Relaxed structures: WMoN2

In WMoN2, one Mo atom in 8 was replaced by Ti, Nb or Sb. All runs used one cell of 32 atoms, in which the atoms and the lattice relaxed.

Ti substituting for Mo in WMoN2 (Pmc21), 1 in 8, relaxed in r2SCAN:
32
Lattice="5.7014 -5.0014 0.0048 -5.7014 -5.0014 0.0048 0 5.007 -5.6598" pbc="T T T"
Mo -1.425 -2.373 -5.623
Mo 1.42 -2.384 -5.598
W -2.881 -0.127 -5.608
W 0.03 -0.127 -5.608
W 2.796 -0.123 -5.611
Mo -1.425 2.645 -5.562
Mo 1.431 2.617 -5.602
W 0.054 4.878 -5.616
N -1.425 -4.18 -4.319
N 1.425 0.817 -4.252
N -1.425 0.861 -4.294
N 1.425 -4.185 -4.247
N -2.843 -1.643 -4.117
N -0.007 -1.643 -4.117
N 2.854 -1.629 -4.075
N -0.003 3.372 -4.08
W -2.786 -4.869 -2.784
W -0.065 -4.869 -2.784
W 2.921 -4.909 -2.779
Mo -4.246 -2.613 -2.759
Mo -1.425 -2.607 -2.767
Mo 1.396 -2.613 -2.759
Ti 4.276 -2.575 -2.776
W -0.07 0.092 -2.784
N 1.422 -5.802 -1.467
N 1.429 -0.801 -1.472
N -1.425 -5.829 -1.432
N -1.425 -0.822 -1.411
N -0.011 -8.367 -1.287
N -2.839 -3.367 -1.253
N -0.012 -3.367 -1.253
N 2.862 -3.365 -1.292

Ti substituting for Mo in WMoN2 (Pmc21), 1 in 8, relaxed in PBEsol:
32
Lattice="5.6578 -4.9189 0.0026 -5.6578 -4.9189 0.0026 0 4.9218 -5.667" pbc="T T T"
Mo -1.414 -2.395 -5.65
Mo 1.411 -2.397 -5.618
W -2.83 -0.064 -5.606
W 0.001 -0.064 -5.606
W 2.811 -0.063 -5.608
Mo -1.414 2.53 -5.585
Mo 1.418 2.521 -5.621
W 0.018 4.856 -5.611
N -1.414 -4.116 -4.262
N 1.422 -4.117 -4.235
N -2.817 -1.63 -4.166
N -0.012 -1.63 -4.166
N -1.414 0.831 -4.219
N 1.407 0.802 -4.237
N 2.833 -1.613 -4.124
N -0.004 3.306 -4.126
W 2.843 -4.898 -2.772
W -2.811 -4.841 -2.776
W -0.018 -4.841 -2.776
Mo -4.215 -2.504 -2.784
Mo -1.414 -2.513 -2.783
Mo 1.386 -2.504 -2.784
Ti 4.243 -2.493 -2.789
W -0.015 0.021 -2.775
N -1.414 -5.733 -1.424
N 1.402 -5.712 -1.408
N -1.414 -0.808 -1.392
N 1.427 -0.793 -1.411
N -0.01 -8.22 -1.344
N -2.82 -3.293 -1.298
N -0.009 -3.293 -1.298
N 2.839 -3.301 -1.347

Nb substituting for Mo in WMoN2 (Pmc21), 1 in 8, relaxed in r2SCAN:
32
Lattice="5.7317 -5.0188 -0.0001 -5.7317 -5.0188 -0.0001 0 5.0187 -5.6596" pbc="T T T"
Mo -1.433 -2.374 -5.591
Mo 1.432 -2.389 -5.602
W -2.922 -0.141 -5.615
W 0.056 -0.141 -5.615
W 2.796 -0.137 -5.625
Mo 1.434 2.629 -5.602
Mo -1.433 2.652 -5.589
W 0.07 4.882 -5.625
N -1.433 -4.202 -4.33
N 1.426 -4.203 -4.258
N -1.433 0.818 -4.34
N 1.44 0.816 -4.258
N -2.868 -1.645 -4.104
N 0.002 -1.645 -4.104
N 2.856 -1.634 -4.102
N 0.01 3.385 -4.102
W -2.795 -4.885 -2.79
W -0.071 -4.885 -2.79
W 2.923 -4.891 -2.793
Mo -4.265 -2.647 -2.759
Mo -1.433 -2.624 -2.773
Mo 1.399 -2.647 -2.759
Nb 4.299 -2.615 -2.767
W -0.057 0.128 -2.793
N 1.431 -5.836 -1.495
N 1.435 -0.817 -1.494
N -1.433 -5.826 -1.403
N -1.433 -0.813 -1.429
N 0.008 -8.396 -1.259
N -2.859 -3.382 -1.26
N -0.007 -3.382 -1.26
N 2.858 -3.377 -1.258

Nb substituting for Mo in WMoN2 (Pmc21), 1 in 8, relaxed in PBEsol:
32
Lattice="5.6691 -4.9329 0.0029 -5.6691 -4.9329 0.0029 0 4.9363 -5.6845" pbc="T T T"
Mo -1.417 -2.393 -5.636
Mo 1.415 -2.4 -5.638
W -5.634 -0.069 -5.627
W -2.857 -0.073 -5.621
W 0.023 -0.073 -5.621
W 2.799 -0.069 -5.627
Mo -1.417 2.543 -5.632
Mo 1.419 2.533 -5.641
N -1.417 -4.13 -4.284
N -1.417 0.807 -4.281
N 1.419 -4.124 -4.247
N -2.828 -1.63 -4.164
N -0.006 -1.63 -4.164
N 2.821 -1.609 -4.16
N 1.415 0.809 -4.25
N 0.014 3.324 -4.163
W -2.811 -4.854 -2.781
W -0.023 -4.854 -2.781
W 2.855 -4.897 -2.78
Mo -4.232 -2.517 -2.794
Mo -1.417 -2.524 -2.795
Mo 1.397 -2.517 -2.794
Nb 4.252 -2.502 -2.795
W -0.021 0.036 -2.782
N -1.417 -5.722 -1.391
N 1.41 -5.735 -1.428
N -1.417 -0.806 -1.401
N 1.425 -0.802 -1.431
N 0.006 -8.252 -1.309
N -2.83 -3.306 -1.302
N -0.004 -3.306 -1.302
N 2.829 -3.319 -1.312

Sb substituting for Mo in WMoN2 (Pmc21), 1 in 8, relaxed in r2SCAN:
32
Lattice="5.7304 -5.0557 0.0098 -5.7304 -5.0557 0.0098 0 5.067 -5.7452" pbc="T T T"
Mo 1.444 -2.383 -5.661
W -2.906 -0.158 -5.702
W 0.04 -0.158 -5.702
W 2.87 -0.13 -5.698
Mo -1.433 2.677 -5.692
Mo 1.422 2.673 -5.671
W -0.005 4.925 -5.708
Mo -1.433 -2.378 -5.648
N -1.433 0.759 -4.53
N 1.436 -4.208 -4.359
N 1.429 0.848 -4.368
N -1.433 -4.223 -4.32
N -2.866 -1.656 -4.181
N 0.001 -1.656 -4.181
N 2.799 -1.576 -4.193
N 0.066 3.48 -4.203
W 2.782 -5.032 -2.821
W -2.943 -4.851 -2.825
W 0.077 -4.851 -2.825
Sb 4.298 -2.689 -2.796
Mo -4.215 -2.586 -2.803
Mo -1.433 -2.639 -2.783
Mo 1.349 -2.586 -2.803
W 0.083 0.023 -2.831
N 1.426 -5.888 -1.459
N -1.433 -0.82 -1.483
N 1.44 -0.832 -1.469
N -1.433 -5.752 -1.4
N -2.874 -3.392 -1.27
N 0.009 -3.392 -1.27
N 0.091 -8.524 -1.126
N 2.774 -3.468 -1.136

Sb substituting for Mo in WMoN2 (Pmc21), 1 in 8, relaxed in PBEsol:
32
Lattice="5.7038 -4.9825 0.0038 -5.7038 -4.9825 0.0038 0 4.9869 -5.7309" pbc="T T T"
Mo -1.426 -2.395 -5.661
Mo 1.439 -2.398 -5.662
W -2.903 -0.116 -5.686
W 0.051 -0.116 -5.686
W 2.852 -0.083 -5.677
Mo -1.426 2.599 -5.686
Mo 1.413 2.584 -5.666
W 0 4.899 -5.68
N -1.426 0.728 -4.486
N -1.426 -4.164 -4.296
N 1.434 -4.153 -4.307
N 1.418 0.83 -4.31
N -2.845 -1.654 -4.213
N -0.007 -1.654 -4.213
N 2.776 -1.567 -4.217
N 0.076 3.415 -4.221
W 2.8 -5.027 -2.813
W -2.895 -4.825 -2.81
W 0.043 -4.825 -2.81
Sb 4.278 -2.615 -2.809
Mo -4.191 -2.523 -2.808
Mo -1.426 -2.532 -2.805
Mo 1.339 -2.523 -2.808
W 0.052 -0.045 -2.817
N 1.426 -5.803 -1.442
N -1.426 -5.683 -1.368
N -1.426 -0.797 -1.432
N 1.426 -0.82 -1.446
N -2.848 -3.33 -1.291
N -0.004 -3.33 -1.291
N 0.099 -8.381 -1.201
N 2.753 -3.399 -1.205
